Relaxed structures: SrMgAg2In2

Films of SrMgAg2In2 were cut with (10-10) or (11-20) faces. Each has the bulk's composition, and bare surfaces. The in-plane lattice was held at the bulk's, and all atoms relaxed.

The (10-10) surface of SrMgAg2In2 (P-3m1), 12.3 Å film, relaxed in r2SCAN:
18
Lattice="4.7574 0 0 0 7.6149 0 0 0 23.9116" pbc="T T F"
In 0 5.198 6.391
Ag 0 2.474 6.502
Sr 2.379 7.576 7.766
Mg 2.379 3.778 7.856
In 0 2.176 9.197
Ag 0 5.176 9.25
Ag 2.379 2.459 10.575
In 2.379 5.472 10.589
Sr 0 0 11.956
Mg 0 3.807 11.956
In 2.379 2.143 13.323
Ag 2.379 5.156 13.336
Ag 0 2.439 14.662
In 0 5.438 14.714
Sr 2.379 0.039 16.145
Mg 2.379 3.837 16.056
Ag 0 5.141 17.409
In 0 2.417 17.521

The (10-10) surface of SrMgAg2In2 (P-3m1), 12.3 Å film, relaxed in PBEsol:
18
Lattice="4.7241 0 0 0 7.4701 0 0 0 23.9116" pbc="T T F"
In 0 5.079 6.39
Ag 0 2.364 6.532
Sr 2.362 7.422 7.771
Mg 2.362 3.679 7.872
In 0 2.097 9.22
Ag 0 5.085 9.242
Ag 2.362 2.383 10.589
In 2.362 5.381 10.589
Sr 0 0 11.956
Mg 0 3.735 11.956
In 2.362 2.089 13.323
Ag 2.362 5.087 13.322
Ag 0 2.385 14.67
In 0 5.373 14.692
Mg 2.362 3.791 16.04
Sr 2.362 0.048 16.141
Ag 0 5.107 17.379
In 0 2.391 17.521

The (11-20) surface of SrMgAg2In2 (P-3m1), 9.4 Å film, relaxed in r2SCAN:
24
Lattice="7.6149 0 0 0 8.2401 0 0 0 20.0873" pbc="T T F"
In 2.351 1.415 6.282
In 5.264 6.825 6.282
Ag 5.149 1.37 6.541
Sr 0 4.12 6.495
Ag 2.466 6.87 6.541
Mg 3.807 4.12 6.579
Sr 0 0 8.711
In 5.483 2.835 8.846
In 2.132 5.405 8.846
Mg 3.807 0 8.874
Ag 2.455 2.652 8.859
Ag 5.16 5.588 8.859
In 2.132 1.285 11.241
Ag 5.16 1.468 11.228
Mg 3.807 4.12 11.213
Ag 2.455 6.772 11.228
In 5.483 6.955 11.241
Sr 0 4.12 11.376
Mg 3.807 0 13.508
Ag 2.466 2.75 13.546
Ag 5.149 5.49 13.546
Sr 0 0 13.593
In 5.264 2.705 13.805
In 2.351 5.535 13.805

The (11-20) surface of SrMgAg2In2 (P-3m1), 9.4 Å film, relaxed in PBEsol:
24
Lattice="7.4701 0 0 0 8.1823 0 0 0 20.0873" pbc="T T F"
In 2.306 1.366 6.279
In 5.165 6.816 6.279
Ag 5.097 1.402 6.55
Sr 0 4.091 6.525
Ag 2.373 6.781 6.55
Mg 3.735 4.091 6.587
Sr 0 0 8.694
Ag 2.364 2.627 8.833
Ag 5.106 5.555 8.833
Mg 3.735 0 8.869
In 5.384 2.813 8.877
In 2.086 5.37 8.877
In 2.086 1.278 11.21
Mg 3.735 4.091 11.219
In 5.384 6.904 11.21
Ag 5.106 1.464 11.255
Ag 2.364 6.719 11.255
Sr 0 4.091 11.393
Mg 3.735 0 13.5
Ag 2.373 2.69 13.537
Ag 5.097 5.493 13.537
Sr 0 0 13.563
In 5.165 2.725 13.808
In 2.306 5.457 13.808
